Relaxed structures: Hg3Se2Te

In Hg3Se2Te, one Hg atom in 12 (site 4 of 4) was replaced by Al or In. All runs used one cell of 24 atoms, in which the atoms and the lattice relaxed.

Hg3Se2Te (Pmm2), relaxed in r2SCAN+D4 (our DFT code):
{"group": "Pmm2", "cell": {"a": 4.447, "b": 13.353, "c": 6.281}, "sites": [["Hg", "1a", 0, 0, 0.9989], ["Hg", "1d", 0.5, 0.5, 0.4844], ["Hg", "2g", 0, 0.3422, 0.9848], ["Hg", "2h", 0.5, 0.1676, 0.5238], ["Se", "1b", 0, 0.5, 0.2475], ["Se", "1c", 0.5, 0, 0.7562], ["Se", "2h", 0.5, 0.3398, 0.7466], ["Te", "2g", 0, 0.1724, 0.2513]]}

Hg3Se2Te (Pmm2), relaxed in HSE06 (VASP):
{"group": "Pmm2", "cell": {"a": 4.459, "b": 13.421, "c": 6.314}, "sites": [["Hg", "1a", 0, 0, 0.9956], ["Hg", "1d", 0.5, 0.5, 0.4882], ["Hg", "2g", 0, 0.3418, 0.9881], ["Hg", "2h", 0.5, 0.1683, 0.5221], ["Se", "1b", 0, 0.5, 0.248], ["Se", "1c", 0.5, 0, 0.7531], ["Se", "2h", 0.5, 0.3392, 0.7474], ["Te", "2g", 0, 0.1714, 0.25]]}

Hg3Se2Te (Pmm2), relaxed in PBEsol+D3(BJ) (SIESTA):
{"group": "Pmm2", "cell": {"a": 4.361, "b": 13.082, "c": 6.137}, "sites": [["Hg", "1a", 0, 0, 0.9965], ["Hg", "1d", 0.5, 0.5, 0.4856], ["Hg", "2g", 0, 0.3421, 0.9857], ["Hg", "2h", 0.5, 0.1681, 0.5232], ["Se", "1b", 0, 0.5, 0.2486], ["Se", "1c", 0.5, 0, 0.7555], ["Se", "2h", 0.5, 0.3395, 0.7472], ["Te", "2g", 0, 0.1722, 0.2508]]}

Al substituting for Hg (site 4 of 4) in Hg3Se2Te (Pmm2), 1 in 12, relaxed in r2SCAN (our DFT code):
{"group": "Amm2", "cell": {"a": 13.519, "b": 8.923, "c": 12.415}, "sites": [["Al", "2b", 0.5, 0, 0.9999], ["Hg", "2b", 0.5, 0, 0.4947], ["Hg", "4c", 0.1602, 0, 0.4922], ["Hg", "4c", 0.175, 0, 0.9894], ["Hg", "4d", 0, 0.2419, 0.7538], ["Hg", "8f", 0.3461, 0.2429, 0.2551], ["Se", "2a", 0, 0, 0.3702], ["Se", "2a", 0, 0, 0.8822], ["Se", "4c", 0.3353, 0, 0.3807], ["Se", "4c", 0.3568, 0, 0.8804], ["Se", "4e", 0.5, 0.2278, 0.1113], ["Te", "8f", 0.1738, 0.2494, 0.6293]]}

Al substituting for Hg (site 4 of 4) in Hg3Se2Te (Pmm2), 1 in 12, relaxed in PBEsol (our DFT code):
{"group": "Amm2", "cell": {"a": 13.331, "b": 8.861, "c": 12.349}, "sites": [["Al", "2b", 0.5, 0, 0.9997], ["Hg", "2b", 0.5, 0, 0.4987], ["Hg", "4c", 0.1626, 0, 0.4927], ["Hg", "4c", 0.175, 0, 0.9895], ["Hg", "4d", 0, 0.2434, 0.7558], ["Hg", "8f", 0.3454, 0.2439, 0.2551], ["Se", "2a", 0, 0, 0.3712], ["Se", "2a", 0, 0, 0.8814], ["Se", "4c", 0.3361, 0, 0.3791], ["Se", "4c", 0.3548, 0, 0.8788], ["Se", "4e", 0.5, 0.23, 0.1121], ["Te", "8f", 0.1729, 0.2498, 0.1282]]}

Al substituting for Hg (site 4 of 4) in Hg3Se2Te (Pmm2), 1 in 12, relaxed in r2SCAN+D4 (our DFT code):
{"group": "Amm2", "cell": {"a": 13.471, "b": 8.881, "c": 12.356}, "sites": [["Al", "2b", 0.5, 0, 0.0001], ["Hg", "2b", 0.5, 0, 0.4965], ["Hg", "4c", 0.16, 0, 0.4918], ["Hg", "4c", 0.1753, 0, 0.9884], ["Hg", "4d", 0, 0.2415, 0.7531], ["Hg", "8f", 0.3461, 0.2428, 0.2555], ["Se", "2a", 0, 0, 0.3696], ["Se", "2a", 0, 0, 0.8823], ["Se", "4c", 0.3355, 0, 0.3813], ["Se", "4c", 0.3569, 0, 0.8802], ["Se", "4e", 0.5, 0.2279, 0.1116], ["Te", "8f", 0.174, 0.2496, 0.6292]]}

Al substituting for Hg (site 4 of 4) in Hg3Se2Te (Pmm2), 1 in 12, relaxed in mBEEF (VASP):
{"group": "Amm2", "cell": {"a": 13.478, "b": 8.926, "c": 12.432}, "sites": [["Al", "2b", 0.5, 0, 0.9994], ["Hg", "2b", 0.5, 0, 0.4885], ["Hg", "4c", 0.1612, 0, 0.4941], ["Hg", "4c", 0.1711, 0, 0.9966], ["Hg", "4d", 0, 0.2438, 0.7531], ["Hg", "8f", 0.3439, 0.244, 0.253], ["Se", "2a", 0, 0, 0.3721], ["Se", "2a", 0, 0, 0.881], ["Se", "4c", 0.3343, 0, 0.3785], ["Se", "4c", 0.3553, 0, 0.8817], ["Se", "4e", 0.5, 0.2276, 0.111], ["Te", "8f", 0.1725, 0.2477, 0.6292]]}

Al substituting for Hg (site 4 of 4) in Hg3Se2Te (Pmm2), 1 in 12, relaxed in HSE06 (VASP):
{"group": "Amm2", "cell": {"a": 13.458, "b": 8.917, "c": 12.49}, "sites": [["Al", "2b", 0.5, 0, 0.9999], ["Hg", "2b", 0.5, 0, 0.4968], ["Hg", "4c", 0.1635, 0, 0.4908], ["Hg", "4c", 0.1726, 0, 0.9925], ["Hg", "4d", 0, 0.2448, 0.7548], ["Hg", "8f", 0.3451, 0.2443, 0.2547], ["Se", "2a", 0, 0, 0.3719], ["Se", "2a", 0, 0, 0.8802], ["Se", "4c", 0.3366, 0, 0.3787], ["Se", "4c", 0.3557, 0, 0.8812], ["Se", "4e", 0.5, 0.2283, 0.1116], ["Te", "8f", 0.1731, 0.2481, 0.6284]]}

Al substituting for Hg (site 4 of 4) in Hg3Se2Te (Pmm2), 1 in 12, relaxed in PBEsol+D3(BJ) (SIESTA):
{"group": "Amm2", "cell": {"a": 13.108, "b": 8.757, "c": 12.106}, "sites": [["Al", "2b", 0.5, 0, 0.9974], ["Hg", "2b", 0.5, 0, 0.4992], ["Hg", "4c", 0.1649, 0, 0.4921], ["Hg", "4c", 0.174, 0, 0.9921], ["Hg", "4d", 0, 0.2455, 0.7574], ["Hg", "8f", 0.3474, 0.2446, 0.255], ["Se", "2a", 0, 0, 0.3727], ["Se", "2a", 0, 0, 0.8815], ["Se", "4c", 0.3358, 0, 0.3777], ["Se", "4c", 0.3502, 0, 0.8763], ["Se", "4e", 0.5, 0.2348, 0.1109], ["Te", "8f", 0.1728, 0.2488, 0.6291]]}

In substituting for Hg (site 4 of 4) in Hg3Se2Te (Pmm2), 1 in 12, relaxed in r2SCAN (our DFT code):
{"group": "Amm2", "cell": {"a": 13.496, "b": 8.984, "c": 12.594}, "sites": [["Hg", "2b", 0.5, 0, 0.5023], ["Hg", "4c", 0.1646, 0, 0.4892], ["Hg", "4c", 0.1675, 0, 0.9912], ["Hg", "4d", 0, 0.2479, 0.7539], ["Hg", "8f", 0.3402, 0.2435, 0.256], ["In", "2b", 0.5, 0, 0.0023], ["Se", "2a", 0, 0, 0.3717], ["Se", "2a", 0, 0, 0.8751], ["Se", "4c", 0.3379, 0, 0.3787], ["Se", "4c", 0.3432, 0, 0.8755], ["Se", "4e", 0.5, 0.2441, 0.1227], ["Te", "8f", 0.1714, 0.2489, 0.6256]]}

In substituting for Hg (site 4 of 4) in Hg3Se2Te (Pmm2), 1 in 12, relaxed in PBEsol (our DFT code):
{"group": "Amm2", "cell": {"a": 13.366, "b": 8.905, "c": 12.494}, "sites": [["Hg", "2b", 0.5, 0, 0.501], ["Hg", "4c", 0.1652, 0, 0.4896], ["Hg", "4c", 0.1679, 0, 0.9916], ["Hg", "4d", 0, 0.2476, 0.7549], ["Hg", "8f", 0.3403, 0.2447, 0.2556], ["In", "2b", 0.5, 0, 0.0025], ["Se", "2a", 0, 0, 0.3719], ["Se", "2a", 0, 0, 0.8757], ["Se", "4c", 0.3375, 0, 0.3776], ["Se", "4c", 0.3414, 0, 0.8751], ["Se", "4e", 0.5, 0.2468, 0.1233], ["Te", "8f", 0.1709, 0.2489, 0.6256]]}

In substituting for Hg (site 4 of 4) in Hg3Se2Te (Pmm2), 1 in 12, relaxed in r2SCAN+D4 (our DFT code):
{"group": "Amm2", "cell": {"a": 13.44, "b": 8.948, "c": 12.54}, "sites": [["Hg", "2b", 0.5, 0, 0.5033], ["Hg", "4c", 0.1645, 0, 0.4881], ["Hg", "4c", 0.1676, 0, 0.9915], ["Hg", "4d", 0, 0.2471, 0.7534], ["Hg", "8f", 0.3401, 0.2437, 0.2563], ["In", "2b", 0.5, 0, 0.0027], ["Se", "2a", 0, 0, 0.3707], ["Se", "2a", 0, 0, 0.8754], ["Se", "4c", 0.3382, 0, 0.3788], ["Se", "4c", 0.343, 0, 0.8757], ["Se", "4e", 0.5, 0.2444, 0.1231], ["Te", "8f", 0.1715, 0.2483, 0.6254]]}

In substituting for Hg (site 4 of 4) in Hg3Se2Te (Pmm2), 1 in 12, relaxed in mBEEF (VASP):
{"group": "Amm2", "cell": {"a": 13.48, "b": 8.971, "c": 12.591}, "sites": [["Hg", "2b", 0.5, 0, 0.4979], ["Hg", "4c", 0.1645, 0, 0.4904], ["Hg", "4c", 0.1652, 0, 0.9969], ["Hg", "4d", 0, 0.2477, 0.7523], ["Hg", "8f", 0.3377, 0.2446, 0.2543], ["In", "2b", 0.5, 0, 0.0032], ["Se", "2a", 0, 0, 0.3717], ["Se", "2a", 0, 0, 0.8755], ["Se", "4c", 0.3367, 0, 0.377], ["Se", "4c", 0.3419, 0, 0.8768], ["Se", "4e", 0.5, 0.2456, 0.1232], ["Te", "8f", 0.1703, 0.2472, 0.6254]]}

In substituting for Hg (site 4 of 4) in Hg3Se2Te (Pmm2), 1 in 12, relaxed in HSE06 (VASP):
{"group": "Amm2", "cell": {"a": 13.478, "b": 8.96, "c": 12.648}, "sites": [["Hg", "2b", 0.5, 0, 0.5005], ["Hg", "4c", 0.1652, 0, 0.4895], ["Hg", "4c", 0.1668, 0, 0.9922], ["Hg", "4d", 0, 0.2484, 0.7534], ["Hg", "8f", 0.3402, 0.2448, 0.2555], ["In", "2b", 0.5, 0, 0.0028], ["Se", "2a", 0, 0, 0.372], ["Se", "2a", 0, 0, 0.8747], ["Se", "4c", 0.3375, 0, 0.3779], ["Se", "4c", 0.3425, 0, 0.8769], ["Se", "4e", 0.5, 0.2449, 0.1228], ["Te", "8f", 0.171, 0.2487, 0.6256]]}

In substituting for Hg (site 4 of 4) in Hg3Se2Te (Pmm2), 1 in 12, relaxed in PBEsol+D3(BJ) (SIESTA):
{"group": "Amm2", "cell": {"a": 13.174, "b": 8.776, "c": 12.258}, "sites": [["Hg", "2b", 0.5, 0, 0.5], ["Hg", "4c", 0.1662, 0, 0.4898], ["Hg", "4c", 0.1681, 0, 0.9923], ["Hg", "4d", 0, 0.2476, 0.7558], ["Hg", "8f", 0.3408, 0.2457, 0.2549], ["In", "2b", 0.5, 0, 0.0024], ["Se", "2a", 0, 0, 0.3723], ["Se", "2a", 0, 0, 0.8764], ["Se", "4c", 0.336, 0, 0.8731], ["Se", "4c", 0.3369, 0, 0.3767], ["Se", "4e", 0.5, 0.2465, 0.6253], ["Te", "8f", 0.17, 0.2489, 0.6258]]}
